Relaxed structures: LaPtAs

In LaPtAs, one Pt atom in 8 was replaced by Al or Ag. All runs used one cell of 24 atoms, in which the atoms and the lattice relaxed.

LaPtAs (P63/mmc), relaxed in PBEsol:
{"group": "P6_3/mmc", "cell": {"a": 4.335, "c": 8.064}, "sites": [["As", "2d", "1/3", "2/3", 0.75], ["La", "2a", 0, 0, 0], ["Pt", "2c", "1/3", "2/3", 0.25]]}

LaPtAs (P63/mmc), relaxed in r2SCAN+D3(BJ):
{"group": "P6_3/mmc", "cell": {"a": 4.351, "c": 8.124}, "sites": [["As", "2c", "1/3", "2/3", 0.25], ["La", "2a", 0, 0, 0], ["Pt", "2d", "1/3", "2/3", 0.75]]}

LaPtAs (P63/mmc), relaxed in HSE06:
{"group": "P6_3/mmc", "cell": {"a": 4.365, "c": 8.121}, "sites": [["As", "2c", "1/3", "2/3", 0.25], ["La", "2a", 0, 0, 0], ["Pt", "2d", "1/3", "2/3", 0.75]]}

LaPtAs (P63/mmc), relaxed in HISS:
{"group": "P6_3/mmc", "cell": {"a": 4.357, "c": 8.118}, "sites": [["As", "2d", "1/3", "2/3", 0.75], ["La", "2a", 0, 0, 0], ["Pt", "2c", "1/3", "2/3", 0.25]]}

Al substituting for Pt in LaPtAs (P63/mmc), 1 in 8, relaxed in r2SCAN:
{"group": "P-6m2", "cell": {"a": 8.684, "c": 8.37}, "sites": [["Al", "1a", 0, 0, 0], ["As", "1b", 0, 0, 0.5], ["As", "1e", "2/3", "1/3", 0], ["As", "3j", 0.1661, 0.3323, 0], ["As", "3k", 0.0022, 0.5011, 0.5], ["La", "2h", "1/3", "2/3", 0.2533], ["La", "6n", 0.3372, 0.1686, 0.2577], ["Pt", "1f", "2/3", "1/3", 0.5], ["Pt", "3j", 0.5005, 0.0009, 0], ["Pt", "3k", 0.1662, 0.3324, 0.5]]}

Al substituting for Pt in LaPtAs (P63/mmc), 1 in 8, relaxed in PBEsol:
{"group": "P-6m2", "cell": {"a": 8.635, "c": 8.186}, "sites": [["Al", "1a", 0, 0, 0], ["As", "1b", 0, 0, 0.5], ["As", "1e", "2/3", "1/3", 0], ["As", "3j", 0.1658, 0.3316, 0], ["As", "3k", 0.0022, 0.5011, 0.5], ["La", "2h", "1/3", "2/3", 0.2523], ["La", "6n", 0.3376, 0.1688, 0.2568], ["Pt", "1f", "2/3", "1/3", 0.5], ["Pt", "3j", 0.5003, 0.0006, 0], ["Pt", "3k", 0.1663, 0.3326, 0.5]]}

Al substituting for Pt in LaPtAs (P63/mmc), 1 in 8, relaxed in r2SCAN+D3(BJ):
{"group": "P-6m2", "cell": {"a": 8.655, "c": 8.281}, "sites": [["Al", "1d", "1/3", "2/3", 0.5], ["As", "1b", 0, 0, 0.5], ["As", "1c", "1/3", "2/3", 0], ["As", "3j", 0.3355, 0.1678, 0], ["As", "3k", 0.0017, 0.5008, 0.5], ["La", "2i", "2/3", "1/3", 0.2472], ["La", "6n", 0.1649, 0.3298, 0.2427], ["Pt", "1a", 0, 0, 0], ["Pt", "3j", 0.0008, 0.5004, 0], ["Pt", "3k", 0.3326, 0.1663, 0.5]]}

Al substituting for Pt in LaPtAs (P63/mmc), 1 in 8, relaxed in HSE06:
{"group": "P-6m2", "cell": {"a": 8.66, "c": 8.339}, "sites": [["Al", "1a", 0, 0, 0], ["As", "1b", 0, 0, 0.5], ["As", "1e", "2/3", "1/3", 0], ["As", "3j", 0.1665, 0.333, 0], ["As", "3k", 0.0019, 0.5009, 0.5], ["La", "2h", "1/3", "2/3", 0.2545], ["La", "6n", 0.337, 0.1685, 0.2578], ["Pt", "1f", "2/3", "1/3", 0.5], ["Pt", "3j", 0.5006, 0.0013, 0], ["Pt", "3k", 0.1662, 0.3323, 0.5]]}

Al substituting for Pt in LaPtAs (P63/mmc), 1 in 8, relaxed in HISS:
{"group": "P-6m2", "cell": {"a": 8.637, "c": 8.353}, "sites": [["Al", "1f", "2/3", "1/3", 0.5], ["As", "1b", 0, 0, 0.5], ["As", "1e", "2/3", "1/3", 0], ["As", "3j", 0.1676, 0.3353, 0], ["As", "3k", 0.5004, 0.0008, 0.5], ["La", "2h", "1/3", "2/3", 0.2453], ["La", "6n", 0.3296, 0.1648, 0.2418], ["Pt", "1a", 0, 0, 0], ["Pt", "3j", 0.5005, 0.001, 0], ["Pt", "3k", 0.1662, 0.3325, 0.5]]}

Ag substituting for Pt in LaPtAs (P63/mmc), 1 in 8, relaxed in r2SCAN:
{"group": "P-6m2", "cell": {"a": 8.752, "c": 8.234}, "sites": [["Ag", "1b", 0, 0, 0.5], ["As", "1a", 0, 0, 0], ["As", "1f", "2/3", "1/3", 0.5], ["As", "3j", 0.0019, 0.5009, 0], ["As", "3k", 0.1688, 0.3377, 0.5], ["La", "2h", "1/3", "2/3", 0.2492], ["La", "6n", 0.3405, 0.1703, 0.2454], ["Pt", "1e", "2/3", "1/3", 0], ["Pt", "3j", 0.1663, 0.3325, 0], ["Pt", "3k", 0.501, 0.002, 0.5]]}

Ag substituting for Pt in LaPtAs (P63/mmc), 1 in 8, relaxed in PBEsol:
{"group": "P-6m2", "cell": {"a": 8.685, "c": 8.092}, "sites": [["Ag", "1b", 0, 0, 0.5], ["As", "1a", 0, 0, 0], ["As", "1f", "2/3", "1/3", 0.5], ["As", "3j", 0.0018, 0.5009, 0], ["As", "3k", 0.1685, 0.3369, 0.5], ["La", "2h", "1/3", "2/3", 0.2494], ["La", "6n", 0.3402, 0.1701, 0.2458], ["Pt", "1e", "2/3", "1/3", 0], ["Pt", "3j", 0.1663, 0.3326, 0], ["Pt", "3k", 0.5008, 0.0015, 0.5]]}

Ag substituting for Pt in LaPtAs (P63/mmc), 1 in 8, relaxed in r2SCAN+D3(BJ):
{"group": "P-6m2", "cell": {"a": 8.722, "c": 8.149}, "sites": [["Ag", "1a", 0, 0, 0], ["As", "1b", 0, 0, 0.5], ["As", "1e", "2/3", "1/3", 0], ["As", "3j", 0.1687, 0.3373, 0], ["As", "3k", 0.0019, 0.501, 0.5], ["La", "2h", "1/3", "2/3", 0.2506], ["La", "6n", 0.3403, 0.1701, 0.2543], ["Pt", "1f", "2/3", "1/3", 0.5], ["Pt", "3j", 0.5009, 0.0018, 0], ["Pt", "3k", 0.1663, 0.3326, 0.5]]}

Ag substituting for Pt in LaPtAs (P63/mmc), 1 in 8, relaxed in HSE06:
{"group": "P-6m2", "cell": {"a": 8.733, "c": 8.199}, "sites": [["Ag", "1a", 0, 0, 0], ["As", "1b", 0, 0, 0.5], ["As", "1e", "2/3", "1/3", 0], ["As", "3j", 0.169, 0.338, 0], ["As", "3k", 0.0014, 0.5007, 0.5], ["La", "2h", "1/3", "2/3", 0.251], ["La", "6n", 0.3405, 0.1703, 0.2545], ["Pt", "1f", "2/3", "1/3", 0.5], ["Pt", "3j", 0.5011, 0.0021, 0], ["Pt", "3k", 0.1664, 0.3328, 0.5]]}

Ag substituting for Pt in LaPtAs (P63/mmc), 1 in 8, relaxed in HISS:
{"group": "P-6m2", "cell": {"a": 8.716, "c": 8.201}, "sites": [["Ag", "1c", "1/3", "2/3", 0], ["As", "1a", 0, 0, 0], ["As", "1d", "1/3", "2/3", 0.5], ["As", "3j", 0.5024, 0.0049, 0], ["As", "3k", 0.3346, 0.1673, 0.5], ["La", "2i", "2/3", "1/3", 0.251], ["La", "6n", 0.1631, 0.3263, 0.2545], ["Pt", "1b", 0, 0, 0.5], ["Pt", "3j", 0.3311, 0.1655, 0], ["Pt", "3k", 0.0005, 0.5002, 0.5]]}
